Relaxed structures from a DFT study of Rh on La's site in La2O3 (P-3m1)

They can include metastable forms and reference structures, such as a clean host or a free molecule. Learned potentials proposed many of the starting structures, and made any amorphous part.

A periodic cell (La23O36Rh, charge +2, atomic moments summing to 1.9 μB), relaxed in r2SCAN:
60
Lattice="7.8705 0 -6.1266 -3.9353 6.8161 -6.1266 3.9353 6.8161 6.1266" pbc="T T T"
O 5.903 5.683 -8.365
O 1.835 5.812 -8.258
La 3.816 4.656 -7.669
La 5.794 7.876 -7.598
La 1.9 8.091 -7.562
O 3.918 9.137 -7.174
O 2.076 3.454 -6.172
O 6.304 3.167 -6.055
O 4.093 6.513 -6.06
O 7.837 6.502 -6.079
O -0.255 6.988 -6.097
O 6.087 10.609 -6.06
O 7.809 0.649 -6.01
Rh 7.84 2.29 -4.911
La 4.006 2.271 -4.641
La 2.036 5.618 -4.646
La 5.973 5.666 -4.636
La -1.991 5.771 -4.629
La -0.15 9.046 -4.616
La 3.896 9.107 -4.638
La 7.868 9.25 -4.643
La 5.864 12.653 -4.569
O -0.03 4.594 -4.119
O 4.036 4.517 -3.976
O 1.949 7.936 -4.01
O 5.897 8.012 -4.02
O 3.871 11.39 -3.996
O 6.29 1.431 -3.852
O 7.876 3.902 -3.887
O -2.45 8.175 -3.858
O 7.82 11.523 -3.946
O -0.021 2.273 -2.426
O 3.909 2.286 -2.251
O 9.781 5.713 -2.282
O 1.982 5.615 -2.214
O 6.038 5.734 -2.195
O -0.074 8.954 -2.152
O 7.897 9.186 -2.208
O 1.837 12.53 -2.187
O 3.903 9.098 -2.077
La 1.917 1.198 -1.607
La -0.024 4.487 -1.588
La 4.045 4.605 -1.567
La 1.955 7.869 -1.558
La 5.954 8.037 -1.557
La 9.852 8.001 -1.62
La -0.071 11.245 -1.567
La 3.814 11.412 -1.533
La 7.969 4.608 -1.371
O 5.504 3.482 0.047
O 3.848 6.68 -0.008
O 8.091 6.907 -0.009
O 1.826 10.36 -0.027
O 1.531 3.13 0.073
La 3.922 9.101 1.377
La 1.896 5.673 1.463
La 5.75 5.659 1.501
O 1.91 7.959 2
O 5.928 7.96 2.003
O 3.806 4.476 2.171

A periodic cell (La47O72Rh, atomic moments summing to 2 μB), relaxed in r2SCAN:
120
Lattice="-11.8058 -6.8161 0 0 -13.6322 0 -7.8705 0 12.2532" pbc="T T T"
O -5.934 -17.037 0.012
O -11.808 -13.643 0.032
O -7.887 -13.633 0.01
O -9.84 -10.195 0.012
O -7.897 -6.803 0.041
O -3.933 -6.818 0.009
O -9.943 -17.086 0.196
La -9.759 -14.691 1.478
La -5.851 -14.727 1.507
La -11.808 -11.367 1.499
La -7.849 -11.322 1.493
La -3.893 -11.309 1.502
La -9.879 -7.982 1.471
La -2.027 -7.952 1.461
La -5.929 -7.938 1.505
La -7.782 -4.502 1.483
La -3.909 -4.528 1.49
La -1.918 -1.089 1.502
Rh -10.966 -17.676 1.915
O -11.789 -15.985 2.042
O -9.921 -5.607 2.045
O -7.819 -15.866 2.149
O -2.14 -12.573 2.162
O -9.818 -12.462 2.158
O -5.885 -12.465 2.153
O -11.8 -9.113 2.204
O -7.897 -9.069 2.171
O -3.966 -9.04 2.205
O -5.88 -5.664 2.161
O -1.971 -5.677 2.157
O -3.904 -2.257 2.154
O -11.747 -18.121 3.756
O -13.731 -14.776 3.903
O -9.843 -14.746 3.898
O -7.854 -11.339 3.946
O -9.849 -7.888 3.92
O -7.877 -4.555 3.907
O -3.93 -4.534 3.944
O -5.89 -14.754 3.958
O -11.799 -11.366 3.958
O -3.94 -11.306 3.988
O -13.749 -7.944 3.998
O -5.925 -7.935 3.967
La -13.744 -19.265 4.488
La -11.793 -15.878 4.642
La -7.872 -15.898 4.591
La -13.767 -12.493 4.596
La -9.817 -12.478 4.608
La -5.892 -12.477 4.603
La -11.795 -9.088 4.62
La -7.893 -9.068 4.606
La -3.928 -9.046 4.618
La -5.896 -5.666 4.61
La -3.916 -2.265 4.599
La -9.844 -5.654 4.652
O -9.883 -17.043 6.048
O -13.67 -17.005 6.068
O -11.796 -13.662 6.105
O -15.716 -13.642 6.095
O -7.896 -13.623 6.099
O -13.782 -10.239 6.1
O -9.824 -10.2 6.093
O -7.909 -6.8 6.127
O -11.778 -6.68 6.071
O -5.929 -3.441 6.098
O -3.973 -13.607 6.152
O -5.924 -10.206 6.169
La -15.806 -18.2 7.645
La -13.771 -14.767 7.626
La -9.847 -14.736 7.642
La -15.741 -11.374 7.614
La -11.815 -11.342 7.627
La -13.814 -7.916 7.593
La -9.834 -7.92 7.64
La -7.857 -4.552 7.633
La -11.839 -4.53 7.637
La -5.916 -1.125 7.618
La -7.89 -11.345 7.658
La -5.93 -7.996 7.66
O -15.745 -9.102 8.24
O -11.829 -9.051 8.22
O -15.738 -15.916 8.292
O -11.808 -15.888 8.297
O -13.773 -12.5 8.274
O -9.852 -12.473 8.305
O -5.946 -12.495 8.322
O -7.898 -9.087 8.328
O -5.897 -5.725 8.284
O -13.824 -5.645 8.295
O -9.851 -5.637 8.278
O -7.89 -2.277 8.251
O -11.827 -11.359 10.044
O -17.688 -7.956 10.035
O -13.833 -7.908 10.034
O -9.846 -7.904 10.041
O -15.822 -18.167 10.149
O -17.733 -14.826 10.147
O -13.795 -14.768 10.071
O -9.867 -14.739 10.057
O -15.757 -11.371 10.061
O -7.909 -11.361 10.125
O -7.853 -4.589 10.06
O -11.845 -4.538 10.088
La -15.717 -15.89 10.725
La -11.796 -15.882 10.739
La -17.714 -12.52 10.726
La -13.764 -12.483 10.729
La -15.748 -9.096 10.708
La -11.832 -9.065 10.703
La -13.816 -5.669 10.729
La -9.856 -5.651 10.725
La -7.881 -2.269 10.715
La -17.804 -19.36 10.824
La -9.858 -12.486 10.806
La -7.968 -9.115 10.827
O -10.105 -10.006 12.106
O -7.845 -0.3 12.103
O -11.843 -13.636 12.172
O -13.829 -10.181 12.224
O -9.841 -3.445 12.209

A periodic cell (La47O72Rh, charge +2, atomic moments summing to 1.9 μB), relaxed in r2SCAN:
120
Lattice="-11.8058 -6.8161 0 0 -13.6322 0 -7.8705 0 12.2532" pbc="T T T"
O -11.777 -19.966 0.124
O -10.379 -17.349 0.148
O -1.538 -10.455 0.121
O -11.802 -13.833 0.152
O -3.738 -13.52 0.172
O -8.045 -6.727 0.152
Rh -11.81 -18.182 1.243
La -9.939 -14.847 1.538
La -5.877 -14.761 1.481
La -11.809 -11.4 1.488
La -7.873 -11.364 1.521
La -3.851 -11.39 1.509
La -1.898 -8.03 1.507
La -5.935 -7.94 1.488
La -9.867 -7.841 1.526
La -7.968 -4.59 1.516
La -3.933 -4.553 1.479
La -1.944 -1.072 1.487
O -7.912 -15.924 1.991
O -11.799 -9.069 2.015
O -3.919 -9.113 2.013
O -5.858 -12.462 2.146
O -5.957 -5.653 2.111
O -1.967 -5.739 2.113
O -3.882 -2.25 2.108
O -9.828 -12.567 2.15
O -1.43 -12.192 2.228
O -7.925 -9.075 2.151
O -11.804 -16.41 2.256
O -10.268 -5.423 2.255
O -13.769 -7.861 3.826
O -13.716 -14.811 3.854
O -9.899 -14.807 3.894
O -5.898 -14.77 3.879
O -11.801 -11.37 3.888
O -3.85 -11.411 3.864
O -5.907 -7.955 3.888
O -9.843 -7.88 3.89
O -7.922 -4.577 3.855
O -3.935 -4.546 3.901
O -7.868 -11.366 4.009
La -7.868 -15.919 4.589
La -13.777 -12.518 4.568
La -9.869 -12.529 4.593
La -5.856 -12.511 4.582
La -11.822 -9.086 4.587
La -3.925 -9.088 4.59
La -7.883 -9.047 4.585
La -5.912 -5.672 4.576
La -3.909 -2.271 4.565
La -13.773 -19.337 4.74
La -11.822 -15.919 4.696
La -9.836 -5.657 4.69
O -11.816 -18.185 5.048
O -11.857 -13.651 6.043
O -7.857 -6.766 6.043
O -3.883 -0.034 6.035
O -7.863 -13.754 6.109
O -13.786 -10.175 6.052
O -9.937 -10.167 6.107
O -5.793 -10.179 6.11
O -3.895 -6.833 6.063
O -5.928 -3.437 6.064
O -14.049 -16.838 6.193
O -11.877 -7.159 6.193
O -9.516 -3.296 6.185
La -7.864 -11.367 7.547
La -9.737 -14.818 7.648
La -13.744 -14.741 7.631
La -15.744 -11.365 7.605
La -11.792 -11.349 7.646
La -13.809 -7.955 7.647
La -9.929 -8.019 7.642
La -5.888 -7.97 7.648
La -11.806 -4.551 7.596
La -7.857 -4.587 7.636
La -5.92 -1.152 7.642
La -15.755 -18.066 7.664
O -11.748 -15.925 8.246
O -9.838 -12.512 8.215
O -5.886 -12.509 8.222
O -7.878 -9.079 8.214
O -9.877 -5.725 8.249
O -13.755 -12.443 8.296
O -15.793 -9.107 8.303
O -5.864 -5.731 8.305
O -13.793 -5.63 8.257
O -15.71 -15.811 8.405
O -11.894 -9.118 8.399
O -7.806 -2.345 8.396
O -7.864 -11.362 9.891
O -15.739 -11.364 10.047
O -13.652 -14.711 10.122
O -9.887 -8.03 10.148
O -13.875 -7.893 10.133
O -7.879 -4.673 10.127
O -11.804 -4.549 10.071
O -15.798 -18.092 10.179
O -17.701 -14.855 10.185
O -9.744 -14.772 10.157
O -11.744 -11.323 10.171
O -17.77 -7.938 10.163
La -17.763 -19.299 10.698
La -11.73 -15.941 10.731
La -9.77 -12.472 10.704
La -13.763 -12.421 10.743
La -7.894 -9.15 10.693
La -9.901 -5.734 10.736
La -13.785 -5.605 10.741
La -15.593 -15.796 10.76
La -17.646 -12.551 10.751
La -15.813 -9.126 10.752
La -11.953 -9.027 10.758
La -7.847 -2.443 10.754
O -13.703 -17.005 12.188
O -15.675 -13.577 12.184
O -17.688 -10.307 12.193
O -13.829 -10.22 12.202
O -11.867 -6.781 12.192
O -9.838 -3.462 12.201

A periodic cell (La47O72Rh, charge +4, atomic moments summing to 1.9 μB), relaxed in r2SCAN:
120
Lattice="-11.8058 -6.8161 0 0 -13.6322 0 -7.8705 0 12.2532" pbc="T T T"
O -6.005 -17.082 0.037
O -7.915 -13.671 0.035
O -5.9 -10.266 0.037
O -9.84 -10.161 0.05
O -3.927 -6.853 0.027
O -1.973 -3.394 0.01
O -11.778 -13.737 0.088
O -3.868 -13.611 0.084
O -8.121 -6.696 0.153
O -1.585 -10.445 0.343
O -10.757 -18.399 0.994
La -9.91 -8.043 1.409
La -7.84 -4.505 1.448
La -5.897 -14.779 1.526
La -9.759 -14.723 1.504
La -11.798 -11.391 1.522
La -4.036 -11.396 1.483
La -7.885 -11.347 1.52
La -5.935 -7.958 1.522
La -2.007 -7.884 1.478
La -3.954 -4.556 1.502
La -1.94 -1.225 1.46
Rh -12.274 -17.889 1.812
O -11.773 -16.091 2.091
O -1.763 -12.405 2.081
O -3.927 -9.119 2.09
O -5.935 -5.675 2.142
O -7.843 -15.909 2.206
O -9.825 -12.494 2.188
O -5.926 -12.505 2.181
O -11.818 -9.159 2.211
O -7.905 -9.083 2.156
O -1.98 -5.692 2.157
O -3.944 -2.302 2.156
O -11.733 -18.233 3.64
O -9.874 -7.776 3.805
O -8.05 -4.652 3.818
O -13.729 -14.813 3.871
O -9.878 -14.797 3.923
O -3.898 -11.41 3.875
O -5.899 -7.971 3.938
O -13.787 -7.918 3.895
O -5.909 -14.78 3.988
O -11.807 -11.389 3.982
O -7.883 -11.333 3.984
O -3.955 -4.571 3.95
La -7.887 -15.955 4.601
La -13.783 -12.519 4.607
La -9.835 -12.52 4.62
La -5.92 -12.495 4.622
La -11.811 -9.083 4.599
La -3.921 -9.116 4.573
La -7.924 -9.046 4.576
La -5.952 -5.67 4.574
La -3.931 -2.291 4.59
La -13.795 -19.352 4.697
La -11.795 -15.902 4.696
La -9.847 -5.713 4.88
O -13.66 -17.131 6.013
O -9.965 -17.114 6.064
O -11.82 -13.753 6.094
O -15.686 -13.669 6.116
O -7.909 -13.663 6.104
O -13.765 -10.203 6.105
O -5.85 -10.228 6.118
O -9.881 -10.116 6.135
O -15.656 -6.782 6.098
O -7.965 -6.808 6.088
O -11.847 -6.745 6.073
O -6.002 -3.512 6.05
La -9.856 -14.773 7.631
La -13.751 -14.744 7.645
La -15.732 -11.401 7.602
La -7.873 -11.374 7.627
La -13.835 -7.965 7.643
La -5.862 -8.006 7.6
La -5.957 -1.17 7.601
La -15.777 -18.205 7.65
La -11.788 -11.318 7.669
La -9.83 -8.026 7.728
La -11.834 -4.562 7.71
La -7.843 -4.607 7.685
O -15.783 -9.133 8.248
O -7.903 -2.334 8.244
O -15.686 -15.923 8.275
O -11.827 -15.93 8.316
O -13.724 -12.47 8.313
O -9.854 -12.497 8.279
O -5.933 -12.536 8.257
O -7.848 -9.1 8.315
O -13.795 -5.698 8.333
O -9.855 -5.74 8.322
O -5.879 -5.731 8.28
O -11.865 -9.061 8.36
O -9.875 -14.783 10.04
O -17.719 -7.983 10.022
O -15.786 -18.209 10.08
O -17.687 -14.806 10.059
O -13.742 -14.742 10.118
O -15.741 -11.391 10.083
O -7.878 -11.38 10.083
O -13.876 -7.947 10.146
O -7.859 -4.649 10.113
O -11.73 -11.321 10.21
O -9.837 -8.063 10.218
O -11.822 -4.568 10.152
La -15.685 -15.906 10.701
La -11.789 -15.918 10.746
La -17.682 -12.562 10.729
La -13.748 -12.474 10.75
La -15.82 -9.145 10.704
La -13.815 -5.657 10.745
La -7.898 -2.323 10.706
La -17.753 -19.37 10.75
La -9.783 -12.576 10.772
La -7.796 -9.127 10.765
La -11.931 -9.036 10.757
La -9.85 -5.725 10.759
O -17.492 -16.875 12.166
O -7.918 -0.387 12.153

A periodic cell (La47O72Rh, charge -2), relaxed in r2SCAN:
120
Lattice="-11.8058 -6.8161 0 0 -13.6322 0 -7.8705 0 12.2532" pbc="T T T"
O -5.893 -17.013 0.003
O -9.854 -10.262 0.007
O -3.981 -6.798 0.002
O -9.768 -16.998 0.161
La -9.784 -14.791 1.538
La -5.844 -14.73 1.526
La -11.806 -11.384 1.52
La -7.868 -11.35 1.509
La -3.9 -11.313 1.512
La -9.882 -7.974 1.514
La -2.009 -7.965 1.51
La -5.938 -7.94 1.519
La -7.872 -4.484 1.546
La -3.937 -4.541 1.513
La -1.915 -1.109 1.521
Rh -10.812 -17.594 2.008
O -11.847 -15.814 2.066
O -9.795 -5.753 2.069
O -7.766 -15.846 2.222
O -2.183 -12.609 2.18
O -9.829 -12.482 2.187
O -5.891 -12.468 2.175
O -11.809 -9.128 2.236
O -7.893 -9.091 2.19
O -3.97 -9.05 2.224
O -5.894 -5.678 2.193
O -1.981 -5.678 2.187
O -3.903 -2.272 2.182
O -11.784 -18.148 3.784
O -13.769 -14.765 3.974
O -9.807 -14.723 3.99
O -5.87 -14.747 4
O -11.805 -11.372 3.989
O -7.858 -11.35 3.96
O -3.947 -11.311 4.004
O -13.754 -7.957 4.024
O -5.928 -7.952 3.986
O -9.855 -7.941 3.984
O -7.833 -4.551 4.002
O -3.933 -4.541 3.973
La -13.738 -19.265 4.502
La -11.773 -15.92 4.537
La -9.865 -5.636 4.538
La -7.864 -15.903 4.625
La -13.77 -12.497 4.627
La -9.818 -12.473 4.635
La -5.895 -12.476 4.628
La -7.889 -9.084 4.632
La -3.937 -9.062 4.645
La -5.888 -5.689 4.637
La -3.92 -2.273 4.629
La -11.805 -9.094 4.653
O -9.88 -17.055 6.086
O -13.711 -17.032 6.103
O -7.862 -13.594 6.148
O -13.787 -10.243 6.124
O -9.811 -10.226 6.129
O -3.932 -6.827 6.121
O -11.813 -6.714 6.105
O -5.894 -3.432 6.139
O -11.793 -13.611 6.164
O -3.981 -13.608 6.187
O -5.938 -10.225 6.186
O -7.865 -6.858 6.182
La -13.774 -14.783 7.622
La -9.864 -14.745 7.638
La -15.755 -11.368 7.644
La -13.798 -7.918 7.611
La -9.821 -7.933 7.648
La -7.875 -4.561 7.617
La -11.83 -4.541 7.619
La -5.912 -1.118 7.65
La -15.79 -18.204 7.676
La -11.812 -11.37 7.65
La -7.876 -11.358 7.705
La -5.945 -7.992 7.694
O -11.814 -9.069 8.231
O -7.893 -2.275 8.245
O -15.75 -15.923 8.304
O -11.816 -15.899 8.296
O -13.788 -12.511 8.283
O -9.837 -12.482 8.342
O -15.743 -9.094 8.268
O -13.814 -5.655 8.312
O -9.849 -5.664 8.284
O -5.907 -5.718 8.3
O -5.935 -12.494 8.374
O -7.898 -9.107 8.377
O -13.81 -7.926 10.026
O -7.868 -4.576 10.032
O -13.799 -14.781 10.061
O -9.878 -14.757 10.056
O -15.761 -11.37 10.073
O -11.833 -11.38 10.054
O -17.699 -7.956 10.068
O -9.838 -7.924 10.07
O -11.833 -4.544 10.076
O -15.803 -18.186 10.16
O -17.745 -14.814 10.158
O -7.889 -11.366 10.187
La -11.817 -15.903 10.739
La -13.783 -12.508 10.74
La -15.74 -9.081 10.735
La -11.822 -9.082 10.716
La -9.846 -5.662 10.738
La -7.892 -2.275 10.719
La -15.74 -15.909 10.765
La -17.738 -12.511 10.756
La -9.857 -12.497 10.832
La -13.802 -5.684 10.757
La -17.782 -19.354 10.897
La -7.951 -9.121 10.895
O -10.126 -10.058 12.106
O -7.877 -0.324 12.116
O -11.85 -13.646 12.18
O -13.828 -10.19 12.233
O -15.707 -6.886 12.23
O -7.905 -6.745 12.225
O -9.843 -3.453 12.224
O -15.713 -13.631 12.251

A periodic cell (La47O72Rh, charge -4), relaxed in r2SCAN:
120
Lattice="-11.8058 -6.8161 0 0 -13.6322 0 -7.8705 0 12.2532" pbc="T T T"
O -3.88 -13.644 0.012
O -3.963 -6.788 0.018
La -9.808 -14.85 1.526
La -5.816 -14.729 1.499
La -11.8 -11.388 1.507
La -7.853 -11.348 1.492
La -3.846 -11.329 1.531
La -1.986 -7.965 1.509
La -9.879 -7.944 1.506
La -5.919 -7.914 1.501
La -7.92 -4.457 1.523
La -3.929 -4.534 1.497
La -1.907 -1.084 1.536
O -11.857 -15.824 2.125
O -9.81 -12.493 2.145
O -7.885 -9.075 2.15
O -9.792 -5.752 2.113
Rh -10.806 -17.594 2.218
O -7.745 -15.819 2.158
O -5.875 -12.456 2.152
O -11.793 -9.128 2.198
O -3.964 -9.052 2.187
O -1.973 -5.683 2.177
O -5.9 -5.649 2.162
O -3.889 -2.271 2.185
O -2.096 -12.569 2.295
O -7.856 -11.328 3.934
O -5.939 -7.925 3.938
O -13.758 -14.779 3.971
O -9.805 -14.69 3.991
O -5.85 -14.729 3.958
O -11.796 -11.401 3.952
O -3.969 -11.306 3.987
O -13.751 -7.992 4.007
O -9.851 -7.927 3.959
O -7.796 -4.547 3.991
O -3.915 -4.543 3.958
La -11.736 -15.994 4.506
La -9.89 -5.572 4.498
La -13.866 -19.351 4.619
La -7.868 -15.898 4.59
La -13.756 -12.515 4.619
La -9.815 -12.473 4.609
La -5.908 -12.473 4.611
La -7.888 -9.049 4.611
La -3.951 -9.045 4.647
La -5.883 -5.677 4.616
La -3.928 -2.279 4.625
La -11.786 -9.112 4.653
O -11.926 -18.241 5.181
O -7.824 -13.573 6.131
O -3.947 -13.601 6.094
O -13.762 -10.258 6.141
O -9.808 -10.221 6.118
O -3.928 -6.801 6.103
O -5.86 -3.384 6.115
O -11.778 -13.552 6.18
O -5.947 -10.191 6.152
O -7.797 -6.864 6.169
O -9.574 -3.256 6.178
O -14.124 -16.85 6.262
O -11.803 -7.202 6.273
La -13.784 -14.788 7.611
La -9.816 -14.764 7.613
La -15.733 -11.341 7.631
La -13.708 -7.972 7.638
La -9.856 -7.966 7.646
La -11.806 -4.554 7.559
La -7.869 -4.507 7.6
La -15.74 -18.11 7.656
La -11.788 -11.419 7.672
La -7.857 -11.344 7.675
La -5.961 -7.925 7.673
La -5.875 -1.084 7.655
O -11.792 -15.931 8.225
O -13.76 -5.668 8.24
O -9.842 -5.666 8.236
O -13.797 -12.488 8.297
O -9.792 -12.485 8.335
O -5.908 -12.459 8.345
O -15.732 -9.074 8.278
O -5.885 -5.643 8.281
O -7.811 -2.228 8.306
O -15.801 -15.837 8.366
O -11.786 -9.172 8.367
O -7.875 -9.111 8.371
O -9.859 -14.771 10.036
O -7.875 -4.555 10.034
O -15.699 -18.18 10.077
O -17.769 -14.691 10.094
O -13.705 -14.749 10.052
O -11.803 -11.439 10.094
O -15.74 -11.335 10.069
O -17.659 -7.905 10.084
O -13.772 -7.919 10.062
O -9.827 -7.919 10.087
O -11.8 -4.547 10.1
O -7.864 -11.36 10.152
La -15.744 -15.86 10.746
La -11.785 -15.912 10.719
La -17.717 -12.463 10.742
La -13.781 -12.497 10.738
La -15.722 -9.056 10.735
La -13.765 -5.667 10.735
La -9.824 -5.67 10.724
La -7.856 -2.247 10.732
La -17.703 -19.259 10.839
La -9.8 -12.502 10.828
La -11.791 -9.121 10.759
La -7.864 -9.109 10.848
O -17.478 -16.879 11.98
O -10.093 -10.113 12.13
O -7.905 -0.295 12.125
O -13.695 -16.99 12.244
O -15.675 -13.583 12.199
O -17.712 -10.24 12.23
O -13.816 -10.185 12.215
O -15.705 -6.82 12.218
O -7.901 -6.762 12.242
O -9.823 -3.449 12.233

A periodic cell (La47O72Rh, charge -3, atomic moments summing to 0.9 μB), relaxed in r2SCAN:
120
Lattice="-11.8058 -6.8161 0 0 -13.6322 0 -7.8705 0 12.2532" pbc="T T T"
O -3.876 -13.621 0.013
O -3.965 -6.773 0.012
O -5.839 -3.382 0.006
La -9.78 -14.798 1.528
La -5.811 -14.723 1.508
La -11.805 -11.384 1.509
La -7.848 -11.344 1.498
La -3.838 -11.328 1.536
La -9.874 -7.961 1.503
La -5.922 -7.921 1.507
La -2.003 -7.949 1.506
La -7.875 -4.468 1.528
La -3.925 -4.525 1.506
La -1.904 -1.072 1.539
Rh -10.809 -17.592 1.962
O -11.852 -15.789 2.117
O -9.773 -5.764 2.129
O -7.741 -15.825 2.186
O -9.81 -12.471 2.159
O -5.869 -12.454 2.16
O -11.8 -9.124 2.205
O -7.883 -9.079 2.162
O -3.964 -9.051 2.193
O -5.886 -5.66 2.18
O -1.975 -5.676 2.187
O -3.882 -2.262 2.183
O -2.062 -12.549 2.293
O -7.849 -11.334 3.944
O -13.765 -14.771 3.971
O -9.791 -14.703 3.968
O -5.838 -14.724 3.967
O -11.795 -11.393 3.966
O -3.96 -11.309 3.997
O -13.746 -7.981 4.012
O -9.848 -7.939 3.964
O -5.937 -7.927 3.955
O -7.808 -4.532 3.978
O -3.921 -4.54 3.966
La -11.744 -15.895 4.518
La -9.817 -5.631 4.522
La -13.845 -19.338 4.617
La -7.841 -15.881 4.612
La -13.761 -12.5 4.625
La -9.808 -12.466 4.615
La -5.901 -12.47 4.621
La -7.881 -9.063 4.62
La -5.884 -5.676 4.628
La -3.918 -2.277 4.628
La -11.789 -9.111 4.654
La -3.952 -9.052 4.652
O -11.854 -18.189 4.908
O -11.777 -13.616 6.139
O -7.832 -13.582 6.128
O -3.943 -13.607 6.121
O -13.763 -10.258 6.133
O -9.81 -10.228 6.119
O -7.86 -6.829 6.132
O -3.935 -6.811 6.109
O -5.867 -3.396 6.115
O -5.938 -10.184 6.171
O -9.593 -3.258 6.176
O -14.048 -16.886 6.268
O -11.806 -7.097 6.257
La -11.818 -4.544 7.498
La -13.791 -14.799 7.63
La -9.817 -14.77 7.625
La -15.736 -11.357 7.64
La -13.722 -7.956 7.631
La -9.859 -7.949 7.644
La -7.872 -4.504 7.604
La -15.748 -18.122 7.668
La -11.791 -11.407 7.668
La -7.856 -11.341 7.691
La -5.956 -7.947 7.693
La -5.87 -1.091 7.661
O -11.797 -15.935 8.23
O -13.762 -5.653 8.24
O -9.861 -5.647 8.221
O -13.785 -12.501 8.295
O -9.797 -12.481 8.335
O -11.792 -9.158 8.335
O -15.727 -9.089 8.28
O -5.894 -5.672 8.289
O -7.814 -2.228 8.308
O -15.8 -15.852 8.379
O -5.914 -12.468 8.354
O -7.887 -9.1 8.37
O -9.864 -14.769 10.047
O -13.777 -7.91 10.049
O -7.876 -4.561 10.028
O -15.735 -18.171 10.113
O -13.731 -14.768 10.081
O -17.765 -14.742 10.139
O -15.739 -11.355 10.074
O -11.805 -11.427 10.082
O -17.655 -7.916 10.087
O -9.836 -7.911 10.081
O -11.812 -4.542 10.059
O -7.857 -11.346 10.169
La -11.783 -15.927 10.715
La -17.729 -12.476 10.747
La -13.771 -12.499 10.745
La -15.713 -9.068 10.737
La -11.807 -9.113 10.748
La -13.764 -5.662 10.726
La -9.843 -5.653 10.71
La -7.859 -2.257 10.732
La -15.744 -15.872 10.776
La -9.807 -12.498 10.827
La -17.726 -19.303 10.858
La -7.915 -9.1 10.866
O -10.095 -10.091 12.114
O -7.878 -0.296 12.118
O -17.491 -16.905 12.219
O -15.689 -13.599 12.233
O -17.714 -10.244 12.23
O -13.811 -10.189 12.212
O -15.706 -6.831 12.229
O -7.902 -6.742 12.232
O -9.838 -3.455 12.222

A periodic cell (La47O72Rh, charge -1, atomic moments summing to 1 μB), relaxed in r2SCAN:
120
Lattice="-11.8058 -6.8161 0 0 -13.6322 0 -7.8705 0 12.2532" pbc="T T T"
O -5.909 -17.035 -0.001
O -9.842 -10.235 0.001
O -7.868 -6.84 0.006
O -0.013 -6.803 0.001
O -9.845 -17.043 0.141
La -9.776 -14.753 1.501
La -5.847 -14.738 1.511
La -11.802 -11.377 1.506
La -7.859 -11.338 1.494
La -3.895 -11.315 1.499
La -9.874 -7.96 1.495
La -1.993 -7.977 1.496
La -5.931 -7.947 1.51
La -7.83 -4.503 1.51
La -3.915 -4.546 1.497
La -1.92 -1.11 1.508
Rh -10.91 -17.655 1.928
O -11.798 -15.902 2.102
O -9.844 -5.674 2.099
O -7.8 -15.868 2.181
O -2.158 -12.597 2.157
O -9.823 -12.485 2.165
O -5.885 -12.472 2.154
O -11.793 -9.118 2.211
O -7.896 -9.08 2.176
O -3.958 -9.048 2.208
O -5.888 -5.675 2.17
O -1.968 -5.687 2.172
O -3.906 -2.274 2.166
O -11.76 -18.139 3.783
O -9.822 -14.749 3.943
O -7.856 -11.35 3.945
O -13.749 -14.771 3.952
O -5.88 -14.755 3.97
O -11.796 -11.37 3.965
O -3.939 -11.313 3.981
O -13.748 -7.957 3.999
O -9.844 -7.924 3.956
O -5.923 -7.946 3.969
O -7.856 -4.551 3.954
O -3.928 -4.543 3.956
La -13.733 -19.27 4.485
La -11.786 -15.903 4.608
La -7.865 -15.905 4.609
La -13.762 -12.494 4.611
La -9.816 -12.488 4.615
La -5.89 -12.478 4.609
La -11.798 -9.094 4.631
La -7.882 -9.083 4.617
La -3.933 -9.061 4.629
La -9.85 -5.656 4.609
La -5.891 -5.679 4.621
La -3.916 -2.272 4.613
O -9.88 -17.053 6.071
O -13.698 -17.026 6.085
O -11.788 -13.637 6.129
O -7.877 -13.618 6.118
O -13.777 -10.242 6.107
O -9.82 -10.224 6.109
O -7.882 -6.831 6.147
O -3.924 -6.828 6.109
O -11.786 -6.713 6.087
O -5.912 -3.433 6.114
O -3.973 -13.612 6.153
O -5.919 -10.221 6.158
La -15.786 -18.205 7.645
La -13.775 -14.774 7.621
La -9.853 -14.745 7.64
La -15.745 -11.373 7.624
La -11.806 -11.364 7.638
La -13.799 -7.924 7.592
La -9.823 -7.933 7.641
La -7.864 -4.56 7.621
La -11.834 -4.543 7.628
La -5.908 -1.127 7.627
La -7.88 -11.36 7.664
La -5.932 -7.99 7.664
O -11.818 -9.069 8.225
O -7.887 -2.279 8.246
O -15.743 -15.922 8.29
O -11.813 -15.897 8.288
O -13.776 -12.506 8.277
O -9.84 -12.485 8.321
O -5.936 -12.497 8.332
O -15.738 -9.102 8.252
O -7.891 -9.106 8.335
O -13.812 -5.66 8.298
O -9.848 -5.655 8.273
O -5.898 -5.718 8.287
O -17.692 -7.96 10.041
O -13.819 -7.923 10.028
O -9.835 -7.92 10.041
O -7.859 -4.589 10.044
O -15.803 -18.181 10.138
O -17.733 -14.816 10.133
O -13.799 -14.779 10.059
O -9.871 -14.756 10.056
O -15.75 -11.373 10.064
O -11.822 -11.372 10.057
O -7.899 -11.37 10.137
O -11.832 -4.545 10.073
La -15.733 -15.905 10.738
La -11.81 -15.896 10.736
La -17.722 -12.519 10.733
La -13.767 -12.504 10.731
La -15.746 -9.091 10.721
La -11.816 -9.072 10.708
La -13.801 -5.679 10.734
La -9.848 -5.668 10.732
La -7.88 -2.276 10.714
La -17.786 -19.354 10.838
La -9.848 -12.502 10.815
La -7.949 -9.123 10.843
O -10.095 -10.016 12.109
O -7.857 -0.307 12.101
O -11.846 -13.658 12.172
O -15.737 -13.634 12.248
O -13.828 -10.188 12.231
O -11.821 -6.81 12.246
O -9.841 -3.456 12.22
